Computed properties of MgCd2ZnO4 (Amm2)

The starting structure is that of ZnO (P4_2/mnm), with 1/2 of the Zn replaced by Cd and 1/4 of the Zn replaced by Mg in one ordered arrangement.

How was it computed?
We optimised the atoms and lattice with plane-wave PBE in our DFT code, keeping the symmetry. We then ran the hybrid HSE06@PBE (GPAW) on the result. For comparison we relaxed it with the machine-learned potential MACE-MPA-0 and r2SCAN+rVV10 (our DFT code).

Computing times, on virtual CPUs of a shared Intel Xeon (Granite Rapids) server
Method | k-points | One run
PBE (our DFT code) | 8×5×5 | 76 s on 1 CPU
r2SCAN+rVV10 (our DFT code) | 8×5×5 | 48 s on 1 CPU
HSE06@PBE (GPAW) | 4×3×3 | not given
MACE-MPA-0 | n/a | under 1 s on 1 CPU
One run is the wall time to compute the 8-atom cell from scratch, at fixed geometry with those k-points, plus any analysis of its bands, orbitals and charges, which differs between methods.

Where are the atoms?
The crystal is orthorhombic (Amm2). Its primitive cell in extended XYZ format, in Å:
8
Lattice="3.4229 0 0 0 4.393 4.0182 0 -4.393 4.0182" pbc="T T T"
O 1.711 2.963 4.037
O 1.711 -2.963 4.037
O 0 0 5.595
O 0 0 2.44
Mg 1.711 0 1.416
Zn 1.711 0 6.614
Cd 0 1.62 4.003
Cd 0 -1.62 4.003

Mg has 4 O at 1.99 to 2.00 Å; Zn has 4 O at 1.99 to 2.03 Å; Cd has 4 O at 2.18 to 2.27 Å.

What is known of its stability?
At 0 K, PBE finds no imaginary vibration at the zone centre.

What does the calculation predict?
Property | PBE | HSE06@PBE | MACE-MPA-0 | r2SCAN+rVV10
Band gap (eV) | 0.60 | 2.05 | n/a | 0.92
Formation energy (eV/atom) | −1.480 | n/a | −1.624 | −1.690
Volume per atom (Å³) | 15.11 | n/a | 15.26 | 14.40
Bulk modulus (GPa) | 98 | n/a | 96 | 114
Harmonic-mean electron mass (m_e) | 0.156 | n/a | n/a | 0.198
Harmonic-mean hole mass (m_e) | 0.40 | n/a | n/a | 0.52

In PBE the gap is direct; the valence edge is mainly O p; the conduction edge is mainly Cd s and O s.